Relaxed structures: W3MoC4

In W3MoC4, every Mo atom was replaced by Ti or V. Each began in the structure of W3MoC4, and the atoms and the lattice relaxed within its symmetry.

W3MoC4 (Pmm2), relaxed in r2SCAN (our DFT code):
{"group": "Pmm2", "cell": {"a": 2.912, "b": 5.663, "c": 5.043}, "sites": [["C", "2g", 0, 0.2496, 0.6676], ["C", "2h", 0.5, 0.2504, 0.1658], ["Mo", "1d", 0.5, 0.5, 0.5009], ["W", "1a", 0, 0, 0.0003], ["W", "1b", 0, 0.5, 0.999], ["W", "1c", 0.5, 0, 0.4997]]}

W3MoC4 (Pmm2), relaxed in PBEsol (our DFT code):
{"group": "Pmm2", "cell": {"a": 2.897, "b": 5.645, "c": 5.017}, "sites": [["C", "2g", 0, 0.2499, 0.6672], ["C", "2h", 0.5, 0.2505, 0.1661], ["Mo", "1d", 0.5, 0.5, 0.5008], ["W", "1a", 0, 0, 0.0003], ["W", "1b", 0, 0.5, 0.9992], ["W", "1c", 0.5, 0, 0.4997]]}

W3MoC4 (Pmm2), relaxed in BEEF-vdW (VASP):
{"group": "Pmm2", "cell": {"a": 2.922, "b": 5.694, "c": 5.061}, "sites": [["C", "2g", 0, 0.2498, 0.6674], ["C", "2h", 0.5, 0.2505, 0.1659], ["Mo", "1d", 0.5, 0.5, 0.5009], ["W", "1a", 0, 0, 0.0003], ["W", "1b", 0, 0.5, 0.999], ["W", "1c", 0.5, 0, 0.4997]]}

W3TiC4 (Pmm2), relaxed in r2SCAN (our DFT code):
{"group": "Pmm2", "cell": {"a": 2.923, "b": 5.627, "c": 5.092}, "sites": [["C", "2g", 0, 0.2405, 0.6699], ["C", "2h", 0.5, 0.2533, 0.1636], ["Ti", "1d", 0.5, 0.5, 0.5082], ["W", "1a", 0, 0, 0.9982], ["W", "1b", 0, 0.5, 0.9938], ["W", "1c", 0.5, 0, 0.4996]]}

W3TiC4 (Pmm2), relaxed in PBEsol (our DFT code):
{"group": "Pmm2", "cell": {"a": 2.906, "b": 5.613, "c": 5.056}, "sites": [["C", "2g", 0, 0.2412, 0.6699], ["C", "2h", 0.5, 0.2525, 0.164], ["Ti", "1d", 0.5, 0.5, 0.5051], ["W", "1a", 0, 0, 0.9984], ["W", "1b", 0, 0.5, 0.9953], ["W", "1c", 0.5, 0, 0.4999]]}

W3TiC4 (Pmm2), relaxed in BEEF-vdW (VASP):
{"group": "Pmm2", "cell": {"a": 2.933, "b": 5.661, "c": 5.103}, "sites": [["C", "2g", 0, 0.241, 0.6698], ["C", "2h", 0.5, 0.2529, 0.1639], ["Ti", "1d", 0.5, 0.5, 0.5059], ["W", "1a", 0, 0, 0.9982], ["W", "1b", 0, 0.5, 0.995], ["W", "1c", 0.5, 0, 0.5]]}

W3VC4 (Pmm2), relaxed in PBEsol (our DFT code):
{"group": "Pmm2", "cell": {"a": 2.879, "b": 5.575, "c": 4.983}, "sites": [["C", "2g", 0, 0.2522, 0.6641], ["C", "2h", 0.5, 0.2526, 0.1696], ["V", "1d", 0.5, 0.5, 0.5011], ["W", "1a", 0, 0, 0.9992], ["W", "1b", 0, 0.5, 0.9984], ["W", "1c", 0.5, 0, 0.5007]]}

W3VC4 (Pmm2), relaxed in BEEF-vdW (VASP):
{"group": "Pmm2", "cell": {"a": 2.906, "b": 5.623, "c": 5.029}, "sites": [["C", "2g", 0, 0.2516, 0.6645], ["C", "2h", 0.5, 0.2527, 0.1691], ["V", "1d", 0.5, 0.5, 0.5014], ["W", "1a", 0, 0, 0.9992], ["W", "1b", 0, 0.5, 0.9981], ["W", "1c", 0.5, 0, 0.5006]]}
